LiBa2RuO6 (Fm-3m)

This crystal was modelled from LiSr2RuO6 (I4/m) by replacing Sr by Ba.

The DFT code relaxed the cell in r2SCAN, with the DFT code's soft PAW datasets, plane waves to 500 eV, Gaussian smearing of 0.1 eV. A copy was also relaxed with the hybrid HSE06, PBEsol and the machine-learned potential SevenNet-0.

Computing times, on virtual CPUs of a shared AMD EPYC server
Method | k-points | One run
r2SCAN | 8×8×8 | 53 s on 1 CPU
PBEsol | 8×8×8 | 26 s on 1 CPU
r2SCAN (second run) | 8×8×8 | 16 s on 1 CPU
HSE06 | 8×8×8 | 42 s on 8 CPUs
SevenNet-0 | n/a | under 1 s on 1 CPU
PBEsol+DMFT (w2dynamics) | 8×8×8 | not given
One run is the wall time to compute the 10-atom cell from scratch, at fixed geometry with those k-points, plus any analysis of its bands, orbitals and charges, which differs between methods. DMFT's k-points and times are for primitive cells, which can have fewer atoms, and one run covers its bands and all the iterations of its loop.

HSE06 tends to make a metal's bands too wide and its moments too large, so a GGA is often nearer to measurement. The density of states is a broadened average over interpolated bands, and can be 20% or more from the value at the Fermi level itself.

The crystal is cubic (Fm-3m). Its primitive cell in extended XYZ format, in Å:
10
Lattice="-2.8477 2.8477 4.0271 2.8477 -2.8477 4.0271 2.8477 2.8477 -4.0271" pbc="T T T"
Li 0 0 0
O 0 0 2.142
O 0 0 5.913
O 1.514 1.514 0
O 1.333 1.333 4.027
O 1.333 -1.333 4.027
O -1.333 1.333 4.027
Ba 0 2.848 2.014
Ba 2.848 0 2.014
Ru 0 0 4.027

Property | r2SCAN | HSE06 | PBEsol | SevenNet-0
Formation energy (eV/atom) | −2.084 | −1.772 | −2.002 | −1.908
Volume per atom (Å³) | 13.06 | 12.98 | 12.71 | 13.57
Bulk modulus (GPa) | 96 | n/a | 97 | 86
Density of states at E_F (states/eV per atom) | 0.58 | 0.47 | 0.54 | n/a
Shear modulus (GPa) | 49 | n/a | 50 | 39
Debye temperature from elasticity (K) | 402 | n/a | 401 | 362
Highest phonon at Γ (cm⁻¹) | n/a | n/a | 714 | 667

It has no band gap in r2SCAN, and the states at the Fermi level are mainly O p and Ru d. It has none in HSE06 either. Dynamical mean-field theory (PBEsol+DMFT in w2dynamics; U = 4.8 eV and J = 0.62 eV on Ru d; a static U of 8 eV on O p) describes the paramagnet at 600 K. Such results depend on U and J, and some true Mott insulators stay metals. The paramagnet is a Fermi liquid. It has a mass enhancement of 1.2 and no large unscreened d moment.

At 0 K, PBEsol finds no imaginary vibration at the zone centre.